Relaxed structures: Bi4Se3

One point defect at a time was put into Bi4Se3: Se vacancy (6-fold site); Se-on-Bi antisite (next to 6 Se). The perfect cell has 28 atoms. Its lattice was held, and the atoms relaxed.

A neutral Se-on-Bi antisite (next to 6 Se) in Bi4Se3 (R-3m), 28-atom cell, relaxed in PBE+D3(BJ) (Quantum ESPRESSO):
28
Lattice="8.5504 0 0 4.2752 -7.4048 0 -4.2752 2.4683 -13.1148" pbc="T T T"
Se 8.515 -4.92 -13.092
Se 2.001 -1.159 -13.045
Bi -0.045 0.023 -11.38
Bi 2.1 -3.681 -11.286
Bi 6.381 -3.688 -11.273
Bi 4.235 0.016 -11.286
Se -0.061 -2.438 -9.777
Se -2.245 1.292 -9.756
Se 2.078 1.267 -9.777
Se 4.234 -2.448 -9.724
Bi 4.285 -5.016 -7.355
Bi 8.527 -4.926 -7.43
Bi 2.252 -1.304 -7.44
Bi 6.483 -1.208 -7.355
Bi 6.375 -3.684 -5.651
Bi 2.116 -3.725 -5.648
Bi 4.28 0.025 -5.648
Bi 0.088 -0.054 -5.479
Se 10.963 -6.333 -3.49
Se 4.246 -2.455 -3.326
Se 6.541 -6.04 -3.241
Se 8.498 -2.65 -3.241
Se 8.39 -4.847 -2.062
Bi 4.237 -4.922 -1.801
Bi 6.378 -1.214 -1.801
Bi 2.151 -1.246 -1.748
Se 8.489 -7.346 -0.044
Se 10.603 -3.684 -0.044
